Crystal record: NaSiGe5 (Cmc21)

NaSiGe5 was derived from NaSi6 (Cmcm) by replacing 83.3% of the Si by Ge in an ordered pattern.

The DFT code relaxed the cell in PBEsol, with the DFT code's soft PAW datasets, plane waves to 420 eV, Gaussian smearing of 0.1 eV. A copy was also relaxed with the machine-learned potential MACE-MPA-0.

Computing times, on virtual CPUs of a shared AMD EPYC server
Method | k-points | One run
PBEsol | 9×9×3 | 2.7 min on 1 CPU
r2SCAN | 9×9×3 | 2.3 min on 1 CPU
MACE-MPA-0 | n/a | under 1 s on 1 CPU
One run is the wall time to compute the 14-atom cell from scratch, at fixed geometry with those k-points, plus any analysis of its bands, orbitals and charges, which differs between methods.

PBEsol: This metal's shear constants change too much with the k-mesh or smearing to give. The density of states is a broadened average over interpolated bands, and can be 20% or more from the value at the Fermi level itself. A review of the runs doubts the bulk modulus from PBEsol and r2SCAN, as the k-mesh, or the interpolation on it, may be too coarse.

The crystal is orthorhombic, Cmc21 (No. 36), with a = 4.311 Å, b = 10.953 Å, c = 12.639 Å. Its sites are Na 4a (0, 0.2151, 0.7511); Ge 4a (0, 0.0666, 0.3457), 4a (0, 0.0674, 0.1499), 4a (0, 0.2549, 0.4552), 4a (0, 0.4739, 0.4043), 4a (0, 0.4691, 0.0962); Si 4a (0, 0.2546, 0.0476).

Formation energy (eV/atom): PBEsol gives 0.002, MACE-MPA-0 gives −0.013
Volume per atom (Å³): PBEsol gives 21.31, MACE-MPA-0 gives 21.92
Bulk modulus (GPa): PBEsol gives 46, MACE-MPA-0 gives 52
Density of states within 0.4 eV of E_F (states/eV per atom): PBEsol gives 0.26

It has no band gap in PBEsol, and the states at the Fermi level are mainly Ge p and Ge s.

At 0 K, PBEsol finds no imaginary vibration at the zone centre.